Relaxed structures: PbS

Films of PbS with (001) faces were cut to different thicknesses. Each has the bulk's composition, and bare surfaces. The in-plane lattice was held at the bulk's, and all atoms relaxed.

PbS (Fm-3m), relaxed in LDA (VASP):
{"group": "Fm-3m", "cell": {"a": 5.852}, "sites": [["Pb", "4a", 0, 0, 0], ["S", "4b", 0, 0, 0.5]]}

The (001) surface of PbS (Fm-3m), 8.8 Å film, relaxed in LDA (VASP):
6
Lattice="4.1377 0 0 0 4.1377 0 0 0 18.8451" pbc="T T F"
S 0 0 6.583
Pb 2.069 2.069 6.599
Pb 0 0 9.423
S 2.069 2.069 9.423
Pb 2.069 2.069 12.246
S 0 0 12.262

The (001) surface of PbS (Fm-3m), 11.7 Å film, relaxed in LDA (VASP):
8
Lattice="4.1377 0 0 0 4.1377 0 0 0 21.7677" pbc="T T F"
S 0 0 6.624
Pb 2.069 2.069 6.551
Pb 0 0 9.348
S 2.069 2.069 9.26
Pb 2.069 2.069 12.42
S 0 0 12.507
S 2.069 2.069 15.144
Pb 0 0 15.216

The (001) surface of PbS (Fm-3m), 14.6 Å film, relaxed in LDA (VASP):
10
Lattice="4.1377 0 0 0 4.1377 0 0 0 24.6903" pbc="T T F"
S 0 0 6.598
Pb 2.069 2.069 6.587
Pb 0 0 9.375
S 2.069 2.069 9.356
S 0 0 12.345
Pb 2.069 2.069 12.345
Pb 0 0 15.315
S 2.069 2.069 15.335
S 0 0 18.092
Pb 2.069 2.069 18.103

The (001) surface of PbS (Fm-3m), 17.5 Å film, relaxed in LDA (VASP):
12
Lattice="4.1377 0 0 0 4.1377 0 0 0 27.6128" pbc="T T F"
S 0 0 6.598
Pb 2.069 2.069 6.553
Pb 0 0 9.345
S 2.069 2.069 9.286
S 0 0 12.428
Pb 2.069 2.069 12.369
Pb 0 0 15.244
S 2.069 2.069 15.185
S 0 0 18.327
Pb 2.069 2.069 18.268
S 2.069 2.069 21.015
Pb 0 0 21.06
